Relaxed structures: TaPd

In TaPd, every Pd atom was replaced by Co, Zn, Rh or Ag. Each began in the structure of TaPd, and the atoms and the lattice relaxed within its symmetry.

TaPd (P4/nmm), relaxed in BLYP (SIESTA):
{"group": "P4/nmm", "origin": 2, "cell": {"a": 3.353, "c": 6.187}, "sites": [["Pd", "2c", 0.25, 0.25, 0.3654], ["Ta", "2c", 0.25, 0.25, 0.8591]]}

TaCo (P4/nmm), spin-polarized, relaxed in r2SCAN (our DFT code):
{"group": "P4/nmm", "origin": 2, "cell": {"a": 3.083, "c": 6.135}, "sites": [["Co", "2c", 0.25, 0.25, 0.3848], ["Ta", "2c", 0.25, 0.25, 0.8457]]}

TaCo (P4/nmm), spin-polarized, relaxed in PBEsol (our DFT code) (doubtful: it relaxed to a cell whose proportions differ from the given one's by over 8%):
{"group": "P4/nmm", "origin": 2, "cell": {"a": 3.124, "c": 5.685}, "sites": [["Co", "2c", 0.25, 0.25, 0.3721], ["Ta", "2c", 0.25, 0.25, 0.8373]]}

TaCo (P4/nmm), spin-polarized, relaxed in BLYP (SIESTA) (doubtful):
{"group": "P4/nmm", "origin": 2, "cell": {"a": 3.186, "c": 5.886}, "sites": [["Co", "2c", 0.25, 0.25, 0.3717], ["Ta", "2c", 0.25, 0.25, 0.8394]]}

TaZn (P4/nmm), relaxed in PBEsol (our DFT code):
{"group": "P4/nmm", "origin": 2, "cell": {"a": 3.393, "c": 5.652}, "sites": [["Ta", "2c", 0.25, 0.25, 0.8839], ["Zn", "2c", 0.25, 0.25, 0.3825]]}

TaZn (P4/nmm), relaxed in BLYP (SIESTA):
{"group": "P4/nmm", "origin": 2, "cell": {"a": 3.486, "c": 5.752}, "sites": [["Ta", "2c", 0.25, 0.25, 0.8875], ["Zn", "2c", 0.25, 0.25, 0.3858]]}

TaRh (P4/nmm), relaxed in vdW-DF3-opt1 (Quantum ESPRESSO):
{"group": "P4/nmm", "origin": 2, "cell": {"a": 3.263, "c": 5.966}, "sites": [["Rh", "2c", 0.25, 0.25, 0.3578], ["Ta", "2c", 0.25, 0.25, 0.849]]}

TaRh (P4/nmm), relaxed in BLYP (SIESTA):
{"group": "P4/nmm", "origin": 2, "cell": {"a": 3.323, "c": 6.188}, "sites": [["Rh", "2c", 0.25, 0.25, 0.3521], ["Ta", "2c", 0.25, 0.25, 0.8507]]}

TaAg (P4/nmm), relaxed in r2SCAN (our DFT code):
{"group": "P4/nmm", "origin": 2, "cell": {"a": 3.4, "c": 6.114}, "sites": [["Ag", "2c", 0.25, 0.25, 0.3831], ["Ta", "2c", 0.25, 0.25, 0.8847]]}

TaAg (P4/nmm), relaxed in BLYP (SIESTA):
{"group": "P4/nmm", "origin": 2, "cell": {"a": 3.469, "c": 6.35}, "sites": [["Ag", "2c", 0.25, 0.25, 0.3804], ["Ta", "2c", 0.25, 0.25, 0.8933]]}

TaAg (P4/nmm), held on the lattice of TaPd, relaxed in r2SCAN (our DFT code):
{"group": "P4/nmm", "origin": 2, "cell": {"a": 3.288, "c": 6.064}, "sites": [["Ag", "2c", 0.25, 0.25, 0.3833], ["Ta", "2c", 0.25, 0.25, 0.8804]]}

TaAg (P4/nmm), held on the lattice of TaPd, relaxed in PBEsol (our DFT code):
{"group": "P4/nmm", "origin": 2, "cell": {"a": 3.279, "c": 5.993}, "sites": [["Ag", "2c", 0.25, 0.25, 0.3833], ["Ta", "2c", 0.25, 0.25, 0.8794]]}

TaAg (P4/nmm), held on the lattice of TaPd, relaxed in BLYP (SIESTA):
{"group": "P4/nmm", "origin": 2, "cell": {"a": 3.353, "c": 6.189}, "sites": [["Ag", "2c", 0.25, 0.25, 0.3816], ["Ta", "2c", 0.25, 0.25, 0.8863]]}
